Relaxed structures: CoAgAl2

One point defect at a time was put into CoAgAl2: Al vacancy; Ag vacancy. The perfect cell has 32 atoms. Its lattice was held, and the atoms relaxed.

A neutral Al vacancy in CoAgAl2 (P4/mmm), 32-atom cell, spin-polarized, relaxed in PBEsol (VASP):
{"group": "I4mm", "cell": {"a": 8.06, "c": 13.409}, "sites": [["Ag", "8d", 0, 0.2464, 0.2448], ["Ag", "8d", 0, 0.2505, 0.752], ["Al", "2a", 0, 0, 0.3944], ["Al", "2a", 0, 0, 0.6063], ["Al", "2a", 0, 0, 0.9062], ["Al", "4b", 0, 0.5, 0.1049], ["Al", "4b", 0, 0.5, 0.3963], ["Al", "8c", 0.2451, 0.2451, 0.1034], ["Al", "8c", 0.2483, 0.2483, 0.3963], ["Co", "8d", 0, 0.2483, 0.5021], ["Co", "8d", 0, 0.2557, 0.9982]]}
